Au3Cu2Ge (P4/mmm)

The starting structure is a calculated one from the Alexandria database (agm005770858).

Our DFT code relaxed the cell in r2SCAN, with our DFT code's soft PAW datasets, plane waves to 500 eV, Gaussian smearing of 0.1 eV. A copy was also relaxed with PBEsol (our DFT code).

Computing times, on virtual CPUs of a shared AMD EPYC server
Method | k-points | One run
r2SCAN (our DFT code) | 11×11×4 | 38 s on 1 CPU
r2SCAN (VASP) | 11×11×4 | not given
PBEsol (our DFT code) | 11×11×4 | 27 s on 1 CPU
r2SCAN+SOC (our DFT code) | 11×11×4 | 57 s on 2 CPUs
SCAN+rVV10 (VASP) | 11×11×4 | not given
HSE06 (our DFT code) | 10×10×4 | 38 s on 6 CPUs
HSE12+SOC (our DFT code) | 10×10×4 | 86 s on 16 CPUs
One run is the wall time to compute the 6-atom cell from scratch, at fixed geometry with those k-points, plus any analysis of its bands, orbitals and charges, which differs between methods.

The density of states is a broadened average over interpolated bands, and can be 20% or more from the value at the Fermi level itself.

The crystal is tetragonal (P4/mmm). Its primitive cell in POSCAR format:
Au3Cu2Ge
1.0
3.1348 0 0
0 3.1348 0
0 0 9.598
Cu Ge Au
2 1 3
Direct
0 0 0.1529
0 0 0.8471
0 0 0.5
0.5 0.5 0
0.5 0.5 0.3107
0.5 0.5 0.6893

Formation energy (eV/atom): r2SCAN gives 0.058, PBEsol gives 0.001
Volume per atom (Å³): r2SCAN gives 15.72, PBEsol gives 15.34
Bulk modulus (GPa): PBEsol gives 142
Density of states at E_F (states/eV per atom): r2SCAN gives 0.30, PBEsol gives 0.32
Highest phonon at Γ (cm⁻¹): PBEsol gives 179

It has no band gap in r2SCAN. It has none in HSE06 or HSE12+SOC either. The machine-learned potential SevenNet-l3i5 has no result, as it relaxes the parent to another structure.

In r2SCAN it is unstable against its elements.